Relaxed structures: W4Se5S3

In W4Se5S3, one S atom in 6 (site 1 of 3) was replaced by P or Bi. All runs used one cell of 24 atoms, in which the atoms and the lattice relaxed.

W4Se5S3 (Cm), relaxed in PBE+D3(BJ):
{"group": "Cm", "cell": {"a": 25.766, "b": 3.232, "c": 5.587, "beta": 101.92}, "sites": [["S", "2a", 0.0639, 0.5, 0.238], ["S", "2a", 0.1851, 0, 0.8538], ["S", "2a", 0.4375, 0, 0.7626], ["Se", "2a", 0.056, 0, 0.7325], ["Se", "2a", 0.1926, 0.5, 0.3619], ["Se", "2a", 0.3085, 0, 0.6399], ["Se", "2a", 0.3094, 0.5, 0.1402], ["Se", "2a", 0.4444, 0.5, 0.2687], ["W", "2a", 0.1243, 0, 0.4634], ["W", "2a", 0.1245, 0.5, 0.9628], ["W", "2a", 0.3767, 0.5, 0.5403], ["W", "2a", 0.3768, 0, 0.0358]]}

P substituting for S (site 1 of 3) in W4Se5S3 (Cm), 1 in 6, relaxed in PBE+D3(BJ):
24
Lattice="3.2428 5.6059 0.0461 -3.2429 5.6059 0.0459 -1.6209 -2.697 12.4138" pbc="T T T"
Se -0.01 3.836 1.371
Se 0.011 9.441 1.417
S -1.621 6.614 1.601
S 1.622 6.62 1.603
W 0.002 1.944 3.074
W -1.621 4.739 3.107
W 1.622 4.739 3.098
W -0.001 7.549 3.12
S -3.245 3.793 4.62
S 0.003 3.793 4.62
Se -1.621 0.994 4.784
Se -1.621 6.602 4.834
Se 0 1.93 7.699
Se 0 7.526 7.748
Se -1.613 4.712 7.752
Se 1.613 4.712 7.752
W -1.626 0.986 9.415
W -3.243 3.751 9.444
W 0 3.757 9.442
W -1.617 6.592 9.461
S 0 1.883 10.931
P -3.243 1.882 10.957
Se -1.619 -0.912 11.087
Se -1.624 4.694 11.133

Bi substituting for S (site 1 of 3) in W4Se5S3 (Cm), 1 in 6, spin-polarized, relaxed in PBE+D3(BJ):
24
Lattice="3.2411 5.6017 -0.034 -3.241 5.6016 -0.0345 -1.6196 -2.8803 13.0016" pbc="T T T"
Se -0.014 9.262 1.525
Se 0.015 3.66 1.56
S -1.62 6.472 1.744
S 1.621 6.463 1.732
W -0.003 1.806 3.294
W -1.62 4.606 3.266
W 1.621 4.611 3.28
W 0.004 7.407 3.26
S -3.237 3.683 4.805
S -0.003 3.683 4.804
Se -1.62 0.887 5.021
Se -1.62 6.483 4.98
Se 0.001 1.839 7.924
Se -1.619 4.636 7.935
Se 1.621 4.636 7.935
Se 0 7.441 7.912
W -1.62 0.936 9.642
W -3.241 3.695 9.623
W 0 3.698 9.645
W -1.62 6.537 9.609
S 0 1.86 11.175
Se -1.612 4.653 11.335
Se -1.628 -0.949 11.369
Bi -3.241 1.87 11.826
